Relaxed structures from a DFT study of B on O's site in TeO2 (P41212)

They can include metastable forms and reference structures, such as a clean host or a free molecule. Learned potentials proposed many of the starting structures, and made any amorphous part.

A periodic cell (BO31Te16, charge -3), relaxed in HSE06:
48
Lattice="-9.6885 0 0 0 -9.6885 0 -4.8443 -4.8443 7.7035" pbc="T T T"
Te -4.771 -9.576 0.032
Te -9.5 -4.765 0.096
O -2.99 -6.024 0.32
O -3.183 -1.17 0.253
O -8.24 -6.308 0.575
O -7.95 -0.91 1.066
O -3.83 -3.454 1.31
O -4.155 -8.444 1.407
O -8.834 -3.58 1.401
B -8.56 -9.431 1.603
Te -2.454 -2.05 1.777
Te -2.666 -7.063 1.882
O -1.754 -9.824 1.998
Te -7.439 -7.411 1.981
Te -7.115 -2.513 1.954
O -5.837 -10.506 2.45
O -10.962 -5.401 2.517
O -6.307 -4.644 2.591
O -4.036 -6.181 2.723
O -3.5 -11.399 3.323
Te -9.929 -9.683 3.304
O -8.523 -6.752 3.393
O -7.825 -2.339 3.634
Te -4.849 -9.94 3.909
Te -9.836 -4.982 3.942
Te -5.003 -4.816 3.906
O -12.112 -8.082 4.24
O -6.605 -8.782 4.346
O -11.114 -3.494 4.497
O -5.42 -6.428 4.822
O -5.411 -11.18 5.213
O -6.471 -4.135 5.161
O -10.543 -6.033 5.318
Te -7.034 -7.482 5.642
Te -7.163 -12.215 5.768
Te -11.726 -12.085 5.935
Te -12.134 -7.33 5.886
O -10.259 -10.959 6.101
O -13.477 -4.197 6.176
O -8.703 -13.616 6.326
O -8.353 -8.991 6.253
O -13.206 -9.148 6.395
O -10.811 -8.053 6.997
O -5.903 -7.984 7.064
O -11.184 -13.086 7.449
O -6.084 -12.632 7.413
Te -5.046 -14.288 7.489
Te -9.421 -9.524 7.682

A periodic cell (BO31Te16, net moment 1 μB), relaxed in HSE06:
48
Lattice="-9.6885 0 0 0 -9.6885 0 -4.8443 -4.8443 7.7035" pbc="T T T"
Te -4.665 -9.589 0.023
Te -4.672 -4.661 0.069
O -1.125 -2.694 0.109
O -3.177 -6.021 0.553
O -7.97 -1.503 0.572
Te -9.21 -9.707 0.839
O -3.127 -0.99 0.832
O -4.33 -8.349 1.415
O -8.728 -4.037 1.476
O -4.169 -3.579 1.518
Te -2.644 -7.142 1.94
Te -7.23 -2.561 2.004
Te -7.283 -7.272 2.15
Te -2.585 -2.282 2.054
O -5.938 -10.625 2.201
O -11.065 -5.54 2.437
O -6.167 -5.721 2.72
O -10.879 -10.501 2.779
O -8.785 -6.793 3.158
O -8.31 -11.567 3.345
O -3.666 -6.68 3.414
O -3.7 -11.382 3.492
O -6.71 -8.414 3.499
Te -5.039 -9.859 3.675
Te -9.84 -5.124 3.798
Te -4.94 -5.025 4.029
Te -9.689 -9.806 4.052
O -6.56 -3.776 4.423
O -11.382 -3.683 4.352
O -11.315 -8.712 4.617
O -5.849 -10.812 5.052
O -10.384 -6.168 5.236
O -9.926 -11.055 5.413
O -5.209 -6.098 5.491
Te -7.269 -12.233 5.656
Te -11.8 -12.14 5.699
Te -11.95 -7.443 5.865
O -3.932 -13.059 5.975
Te -6.747 -7.461 6.004
O -13.328 -8.885 6.385
O -8.383 -8.942 6.434
O -8.331 -4.12 6.413
B -4.611 -12.271 6.851
O -11.009 -13.038 7.135
O -5.978 -12.509 7.067
O -10.852 -7.904 7.313
O -13.653 -11.328 7.586
Te -4.917 -9.371 7.675

A periodic cell (BO31Te16, charge -1), relaxed in HSE06:
48
Lattice="-9.6885 0 0 0 -9.6885 0 -4.8443 -4.8443 7.7035" pbc="T T T"
Te -4.95 -4.801 0.07
O -3.017 -1.208 0.513
O -3.223 -5.83 0.574
O -8.114 -1.292 0.849
Te -10.002 -0.815 0.998
O -4.042 -8.406 1.264
Te -8.472 -7.388 1.289
O -8.788 -3.825 1.386
O -4.391 -3.463 1.439
Te -2.576 -7.07 1.845
Te -2.75 -2.516 1.832
Te -7.238 -2.528 2.047
O -9.842 -9.043 2.286
O -6.077 -10.453 2.394
O -5.977 -5.63 2.463
O -11.193 -5.464 2.661
O -3.463 -11.223 3.255
O -3.652 -6.83 3.347
O -8.217 -11.799 3.552
Te -5.025 -9.835 3.8
Te -4.887 -5.116 3.803
Te -9.889 -5.109 3.964
O -8.945 -7.256 4.126
O -10.838 -3.416 4.304
Te -9.395 -9.047 4.383
O -6.501 -3.929 4.384
O -11.273 -8.498 4.559
O -6.63 -8.727 4.658
O -5.49 -11.128 5.069
O -5.285 -6.304 5.254
Te -7.143 -12.302 5.535
O -10.729 -5.821 5.49
Te -11.646 -12.017 5.697
Te -12.145 -7.367 5.843
Te -6.877 -7.264 5.836
O -10.182 -10.782 5.855
O -13.518 -13.409 6.117
O -13.455 -8.912 6.055
O -8.447 -4.22 6.186
O -8.755 -8.741 6.445
B -4.639 -13.084 7.076
O -5.999 -12.812 7.052
O -10.903 -12.968 7.151
O -11.184 -7.971 7.315
O -5.966 -7.911 7.338
Te -9.576 -14.359 7.623
O -12.59 -10.838 7.581
Te -14.202 -9.707 7.637

A periodic cell (BO31Te16, charge +5), relaxed in DD-RSH-CAM:
48
Lattice="-9.6885 0 0 0 -9.6885 0 -4.8443 -4.8443 7.7035" pbc="T T T"
Te -4.673 -4.721 0.036
O -8.721 -6.456 0.095
O -8.179 -1.465 0.261
O -3.183 -6.039 0.516
O -3.274 -1.507 0.463
O -8.673 -3.968 1.322
O -4.138 -8.49 1.518
O -4.301 -3.766 1.57
Te -7.516 -2.431 1.819
Te -2.626 -7.036 1.974
Te -2.677 -2.433 1.956
O -11.193 -10.514 2.405
O -11.077 -5.478 2.462
O -6.32 -10.368 2.564
Te -7.037 -7.258 2.766
O -6.233 -5.562 2.991
O -8.774 -1.923 3.035
O -8.745 -6.749 3.109
O -3.835 -11.546 3.321
O -3.811 -6.486 3.307
Te -9.919 -9.935 3.607
Te -4.952 -10.014 3.739
Te -9.85 -5.11 3.794
Te -4.758 -4.808 3.913
O -11.317 -8.718 4.337
O -6.692 -7.951 4.483
O -11.365 -3.815 4.544
O -6.357 -3.634 4.558
O -10.172 -11.014 5.121
O -10.297 -6.254 5.182
O -5.553 -10.838 5.297
O -4.89 -5.769 5.555
Te -11.623 -12.127 5.723
Te -11.81 -7.56 5.712
Te -7.079 -12.171 5.793
Te -7.489 -7.168 6.155
O -13.091 -9.12 6.284
O -8.115 -13.785 6.535
O -8.16 -8.877 6.575
O -13.5 -13.513 7.096
O -10.684 -8.01 7.118
O -5.909 -7.373 7.144
O -10.572 -12.606 7.169
O -5.909 -12.481 7.277
B -14.227 -12.394 7.375
Te -4.927 -5.445 7.408
Te -14.368 -9.557 7.531
Te -9.523 -14.191 7.686

A periodic cell (BO31Te16, charge +4, net moment 1 μB), relaxed in DD-RSH-CAM:
48
Lattice="-9.6885 0 0 0 -9.6885 0 -4.8443 -4.8443 7.7035" pbc="T T T"
O -8.701 -6.565 0.038
O -3.172 -5.955 0.519
O -3.075 -1.19 0.624
Te -9.83 -0.49 0.586
O -8.135 -1.294 0.741
O -4.213 -8.392 1.448
O -8.747 -3.893 1.376
O -4.226 -3.611 1.388
Te -2.737 -2.517 1.844
Te -2.674 -7.02 1.958
Te -7.355 -2.491 2.034
O -10.534 -10.388 2.374
O -6.113 -10.477 2.457
O -11.138 -5.462 2.478
Te -7.151 -7.271 2.566
O -6.245 -5.628 2.763
O -8.778 -6.759 3.158
O -3.663 -11.518 3.328
O -8.417 -11.618 3.416
O -3.808 -6.58 3.361
Te -4.852 -10.04 3.734
Te -9.968 -5.041 3.848
Te -9.566 -9.829 3.976
Te -4.959 -4.984 4.043
O -6.652 -8.068 4.254
O -11.202 -8.751 4.409
O -11.407 -3.744 4.444
O -6.501 -3.657 4.411
O -5.555 -10.883 5.209
O -10.428 -6.192 5.216
O -10.026 -11.004 5.279
O -5.5 -5.983 5.486
Te -11.81 -12.178 5.747
Te -7.144 -12.219 5.735
Te -11.875 -7.583 5.729
Te -7.169 -7.149 5.917
O -13.455 -13.249 6.297
O -13.194 -9.099 6.316
O -8.365 -8.863 6.283
O -8.235 -4.078 6.441
B -4.509 -12.396 7.04
O -5.88 -12.594 7.137
O -10.787 -12.808 7.16
O -10.801 -7.994 7.172
O -6.046 -7.789 7.2
Te -14.414 -9.584 7.62
Te -9.506 -9.542 7.592
Te -9.535 -14.255 7.691

A periodic cell (BO31Te16, charge +3), relaxed in DD-RSH-CAM:
48
Lattice="-9.6885 0 0 0 -9.6885 0 -4.8443 -4.8443 7.7035" pbc="T T T"
O -8.679 -6.531 0.043
O -3.174 -5.974 0.508
O -3.152 -1.189 0.569
O -8.124 -1.445 0.678
Te -9.609 -9.894 0.822
O -4.19 -8.409 1.449
O -8.729 -3.949 1.434
O -4.16 -3.614 1.403
Te -2.677 -2.45 1.8
Te -2.659 -7.026 1.946
Te -7.335 -2.495 2.026
O -6.071 -10.465 2.398
O -10.596 -10.449 2.474
Te -7.236 -7.306 2.541
O -11.152 -5.454 2.492
O -6.258 -5.676 2.733
O -8.813 -6.722 3.202
O -3.622 -11.47 3.291
O -3.799 -6.598 3.343
O -8.36 -11.574 3.42
Te -4.843 -10.028 3.703
Te -9.982 -5.024 3.865
Te -9.615 -9.817 4.015
Te -4.976 -5.026 4.003
O -6.712 -8.1 4.221
O -11.422 -3.713 4.442
O -11.247 -8.737 4.489
O -6.513 -3.722 4.458
O -5.548 -10.91 5.152
O -10.457 -6.154 5.243
O -10.02 -11.031 5.315
O -5.464 -6.079 5.418
Te -7.135 -12.222 5.729
Te -11.805 -12.149 5.754
Te -11.92 -7.552 5.795
Te -7.124 -7.118 5.899
O -13.461 -13.223 6.306
O -8.425 -8.849 6.271
O -13.212 -9.065 6.355
O -8.258 -4.054 6.441
B -4.499 -12.363 7.049
O -10.807 -12.798 7.174
O -5.87 -12.527 7.153
O -10.828 -7.965 7.229
O -6.088 -7.857 7.181
Te -9.505 -9.517 7.615
Te -9.539 -14.266 7.693
Te -14.424 -9.564 7.665

A periodic cell (BO31Te16, charge +2, net moment 1 μB), relaxed in DD-RSH-CAM:
48
Lattice="-9.6885 0 0 0 -9.6885 0 -4.8443 -4.8443 7.7035" pbc="T T T"
Te -4.697 -4.698 0.037
O -3.192 -5.947 0.588
O -8.171 -1.497 0.686
O -3.187 -1.045 0.788
Te -9.515 -9.816 0.898
O -4.313 -8.327 1.385
O -8.753 -4.049 1.443
O -4.206 -3.574 1.474
Te -2.684 -7.109 1.938
Te -2.729 -2.393 1.94
Te -7.282 -2.509 2.017
O -5.962 -10.645 2.19
Te -7.214 -7.27 2.269
O -10.507 -10.368 2.523
O -11.047 -5.619 2.463
O -6.152 -5.704 2.723
O -8.672 -6.769 3.28
O -8.254 -11.54 3.427
O -3.673 -11.442 3.42
O -3.715 -6.647 3.394
Te -5.008 -9.9 3.612
O -6.581 -8.412 3.565
Te -9.886 -5.143 3.827
Te -4.948 -5.06 4.042
Te -9.577 -9.752 4.103
O -11.403 -3.778 4.383
O -6.484 -3.746 4.449
O -11.253 -8.766 4.553
O -5.784 -10.774 5.039
O -10.394 -6.229 5.23
O -9.984 -11.054 5.307
O -5.391 -6.141 5.455
Te -11.795 -12.193 5.665
Te -7.191 -12.22 5.658
Te -11.931 -7.533 5.816
Te -6.999 -7.23 6.029
O -13.506 -13.18 6.226
O -13.371 -8.915 6.324
O -8.46 -8.896 6.409
O -8.24 -4.095 6.438
B -4.544 -12.296 6.937
O -10.852 -12.901 7.089
O -5.904 -12.463 7.07
O -10.9 -7.993 7.278
O -13.586 -11.293 7.614
O -6.117 -7.636 7.594
Te -9.518 -14.329 7.674
Te -4.826 -9.509 7.667

A periodic cell (BO31Te16, charge +1), relaxed in DD-RSH-CAM:
48
Lattice="-9.6885 0 0 0 -9.6885 0 -4.8443 -4.8443 7.7035" pbc="T T T"
Te -4.654 -9.507 0.004
Te -4.713 -4.676 0.053
O -1.316 -2.736 0.102
O -3.221 -5.94 0.579
O -8.151 -1.49 0.701
O -3.124 -0.931 0.795
Te -9.472 -9.782 0.91
O -4.305 -8.312 1.399
O -4.101 -3.499 1.394
O -8.751 -4.022 1.471
Te -2.688 -7.083 1.932
Te -2.629 -2.313 1.882
Te -7.274 -2.539 2.016
O -5.953 -10.651 2.201
Te -7.279 -7.195 2.206
O -10.46 -10.303 2.527
O -11.097 -5.546 2.455
O -6.164 -5.691 2.758
O -8.786 -6.717 3.166
O -8.223 -11.588 3.439
O -3.625 -11.303 3.373
O -3.709 -6.64 3.391
O -6.719 -8.372 3.475
Te -5.013 -9.932 3.644
Te -9.9 -5.126 3.812
Te -4.953 -5.067 4.077
Te -9.57 -9.734 4.171
O -11.476 -3.817 4.439
O -6.525 -3.841 4.514
O -11.245 -8.767 4.605
O -5.733 -10.943 5.01
O -10.394 -6.231 5.206
O -10.026 -11.115 5.261
O -5.231 -6.184 5.494
Te -11.831 -12.214 5.704
Te -7.211 -12.243 5.659
Te -11.908 -7.487 5.837
Te -6.729 -7.503 5.949
O -13.561 -13.163 6.263
O -8.552 -9.051 6.312
O -13.298 -8.874 6.414
O -8.296 -4.071 6.436
B -4.606 -12.259 6.959
O -10.901 -12.926 7.13
O -5.96 -12.465 7.109
O -10.853 -7.921 7.289
O -13.667 -11.252 7.601
Te -4.869 -9.415 7.669

A periodic cell (BO31Te16, charge -1), relaxed in DD-RSH-CAM:
48
Lattice="-9.6885 0 0 0 -9.6885 0 -4.8443 -4.8443 7.7035" pbc="T T T"
Te -4.683 -4.649 0.016
Te -4.636 -9.536 0.053
O -8.152 -6.23 0.478
O -3.145 -6.025 0.573
O -3.03 -1.111 0.577
O -7.951 -0.849 0.955
O -8.822 -3.497 1.302
O -4.072 -3.488 1.357
B -8.534 -9.325 1.458
O -4.146 -8.457 1.47
Te -7.478 -7.354 1.867
Te -2.641 -7.075 2.007
Te -2.586 -2.252 1.965
Te -7.321 -2.283 2.065
O -6.16 -5.061 2.345
O -11.018 -10.442 2.57
O -6.088 -10.433 2.616
O -11.069 -5.498 2.551
O -8.797 -6.933 3.165
O -3.724 -11.418 3.342
O -3.843 -6.49 3.271
O -8.522 -11.446 3.412
Te -9.554 -9.742 3.47
Te -5.052 -4.897 3.761
Te -9.822 -5.113 3.856
Te -4.954 -9.86 3.958
O -11.509 -8.334 4.281
O -6.632 -8.644 4.372
O -11.098 -3.663 4.433
O -6.657 -3.459 4.424
O -5.816 -6.096 4.95
O -10.361 -6.11 5.311
O -5.506 -10.898 5.384
O -10.267 -11.032 5.677
Te -7.106 -7.484 5.744
Te -11.663 -12.19 5.807
Te -7.202 -12.11 5.835
Te -11.926 -7.411 5.775
O -13.534 -4.326 6.119
O -13.121 -9.095 6.317
O -8.31 -9.012 6.413
O -8.415 -4.018 6.388
O -5.834 -7.939 7.005
O -10.788 -7.96 7.146
O -6.061 -12.681 7.242
O -10.974 -13.078 7.322
Te -5.07 -14.351 7.419
Te -14.268 -9.533 7.695

A periodic cell (BO31Te16, charge -2, net moment 1 μB), relaxed in DD-RSH-CAM:
48
Lattice="-9.6885 0 0 0 -9.6885 0 -4.8443 -4.8443 7.7035" pbc="T T T"
Te -9.467 -4.705 0.047
Te -4.667 -9.553 0.066
O -8.151 -6.218 0.512
O -3.096 -5.972 0.509
O -3.061 -1.101 0.543
O -8.019 -0.85 0.995
O -8.833 -3.517 1.326
O -4.078 -3.452 1.319
O -4.113 -8.421 1.423
B -8.556 -9.303 1.489
Te -7.413 -7.355 1.868
Te -2.616 -7.05 1.933
Te -2.56 -2.224 1.937
Te -7.27 -2.312 2.009
O -11.038 -10.423 2.485
O -6.009 -10.394 2.506
O -10.967 -5.473 2.506
O -6.199 -5.043 2.451
O -8.618 -6.881 3.247
O -3.802 -6.417 3.158
O -3.697 -11.424 3.327
Te -9.693 -9.433 3.397
O -8.194 -11.761 3.541
Te -5.029 -4.896 3.823
Te -4.95 -9.873 3.922
Te -9.838 -5.054 3.904
O -11.796 -8.316 4.292
O -6.607 -8.69 4.394
O -11.114 -3.618 4.432
O -6.539 -3.816 4.738
O -5.559 -6.294 4.956
O -5.537 -11.016 5.257
O -10.472 -6.12 5.267
Te -7.038 -7.454 5.713
Te -7.21 -12.157 5.753
Te -11.672 -12.148 5.831
O -10.266 -11.01 5.771
Te -12.067 -7.393 5.807
O -3.855 -4.242 6.13
O -13.207 -9.102 6.343
O -8.346 -8.942 6.364
O -8.518 -4.038 6.367
O -10.846 -8.003 7.073
O -5.884 -7.958 7.073
O -11.036 -13.101 7.325
O -6.109 -12.624 7.286
Te -5.096 -14.275 7.421
Te -9.514 -9.471 7.685

A periodic cell (BO31Te16, charge -3), relaxed in DD-RSH-CAM:
48
Lattice="-9.6885 0 0 0 -9.6885 0 -4.8443 -4.8443 7.7035" pbc="T T T"
Te -4.752 -9.566 0.027
Te -9.462 -4.74 0.091
O -2.976 -6.025 0.348
O -3.199 -1.167 0.295
O -8.255 -6.29 0.605
O -8.005 -0.905 1.134
O -3.804 -3.471 1.265
O -4.147 -8.444 1.378
O -8.833 -3.576 1.403
B -8.604 -9.412 1.622
Te -2.482 -2.046 1.787
Te -2.706 -7.043 1.902
Te -7.147 -2.479 1.948
Te -7.476 -7.39 1.986
O -1.805 -9.862 2.065
O -5.873 -10.517 2.469
O -11.045 -5.419 2.576
O -6.297 -4.605 2.595
O -4.117 -6.188 2.666
O -3.572 -11.446 3.284
Te -9.983 -9.615 3.313
O -8.541 -6.743 3.385
O -7.812 -2.357 3.628
Te -4.868 -9.973 3.899
Te -9.889 -4.994 3.947
Te -5.01 -4.834 3.881
O -6.559 -8.777 4.348
O -12.185 -7.993 4.268
O -11.102 -3.508 4.514
O -5.448 -6.411 4.804
O -6.432 -4.106 5.14
O -5.442 -11.179 5.197
O -10.574 -6.021 5.322
Te -6.984 -7.506 5.639
Te -7.152 -12.23 5.756
Te -11.674 -12.089 5.937
Te -12.088 -7.33 5.926
O -10.206 -11.011 6.076
O -13.474 -4.191 6.204
O -8.665 -13.653 6.331
O -8.262 -9.021 6.274
O -13.135 -9.145 6.448
O -10.705 -8.102 6.885
O -5.827 -7.988 7.014
O -11.148 -13.095 7.419
O -6.087 -12.639 7.379
Te -5.052 -14.265 7.477
Te -9.364 -9.524 7.664

A periodic cell (BO31Te16, net moment 1 μB), relaxed in DD-RSH-CAM:
48
Lattice="-9.6885 0 0 0 -9.6885 0 -4.8443 -4.8443 7.7035" pbc="T T T"
Te -4.622 -9.563 0.029
Te -4.649 -4.633 0.072
O -1.112 -2.717 0.067
O -3.184 -5.987 0.592
O -7.974 -1.515 0.568
Te -9.249 -9.756 0.794
O -3.122 -0.972 0.855
O -4.309 -8.335 1.4
O -8.746 -4.019 1.462
O -4.158 -3.54 1.487
Te -2.667 -7.115 1.95
Te -7.265 -2.554 1.994
Te -2.61 -2.261 2.062
O -5.964 -10.654 2.2
Te -7.297 -7.258 2.176
O -11.085 -5.564 2.479
O -10.923 -10.524 2.814
O -6.198 -5.739 2.759
O -8.785 -6.762 3.163
O -8.33 -11.566 3.317
O -6.719 -8.435 3.446
O -3.709 -6.655 3.386
O -3.732 -11.375 3.46
Te -5.076 -9.885 3.646
Te -9.869 -5.138 3.811
Te -9.724 -9.837 4.045
Te -4.96 -5.049 4.029
O -11.375 -3.696 4.381
O -6.544 -3.792 4.454
O -11.298 -8.732 4.649
O -5.851 -10.845 5.01
O -10.395 -6.188 5.223
O -9.921 -11.068 5.393
O -5.234 -6.113 5.47
Te -11.768 -12.152 5.706
Te -7.23 -12.249 5.662
Te -11.928 -7.469 5.872
O -3.888 -13.03 6.017
Te -6.743 -7.481 6.003
O -13.318 -8.857 6.413
O -8.367 -8.94 6.452
O -8.27 -4.097 6.465
B -4.582 -12.236 6.858
O -10.951 -13.036 7.11
O -5.939 -12.477 7.051
O -10.835 -7.923 7.293
O -13.649 -11.283 7.586
Te -4.902 -9.363 7.667

A periodic cell (BO31Te16, charge -1), relaxed in DD-RSH-CAM:
48
Lattice="-9.6885 0 0 0 -9.6885 0 -4.8443 -4.8443 7.7035" pbc="T T T"
Te -4.94 -4.765 0.053
O -3.027 -1.191 0.534
O -3.249 -5.79 0.605
O -8.133 -1.282 0.909
Te -9.999 -0.8 1.04
O -4.034 -8.374 1.236
Te -8.463 -7.358 1.283
O -8.753 -3.805 1.348
O -4.402 -3.444 1.381
Te -2.604 -7.036 1.838
Te -2.802 -2.506 1.812
Te -7.253 -2.524 2.053
O -9.835 -9.048 2.314
O -6.122 -10.457 2.436
O -5.972 -5.585 2.473
O -11.196 -5.488 2.698
O -3.544 -11.263 3.23
O -3.675 -6.799 3.315
O -8.203 -11.869 3.564
Te -5.052 -9.867 3.808
Te -4.891 -5.113 3.812
Te -9.889 -5.134 3.966
O -8.951 -7.278 4.108
O -10.817 -3.458 4.342
Te -9.398 -9.029 4.356
O -6.468 -3.942 4.427
O -11.253 -8.495 4.58
O -6.598 -8.736 4.666
O -5.515 -11.138 5.07
O -5.298 -6.317 5.218
Te -7.125 -12.329 5.548
O -10.701 -5.858 5.479
Te -11.609 -12.04 5.699
O -10.203 -10.8 5.835
Te -12.125 -7.361 5.838
Te -6.846 -7.282 5.811
O -13.521 -13.429 6.143
O -13.423 -8.884 6.078
O -8.433 -4.215 6.207
O -8.773 -8.764 6.42
O -5.994 -12.815 7.044
B -4.648 -13.089 7.074
O -10.885 -12.986 7.136
O -11.17 -7.955 7.289
O -5.956 -7.891 7.309
Te -9.552 -14.333 7.622
O -12.62 -10.838 7.577
Te -14.178 -9.674 7.618
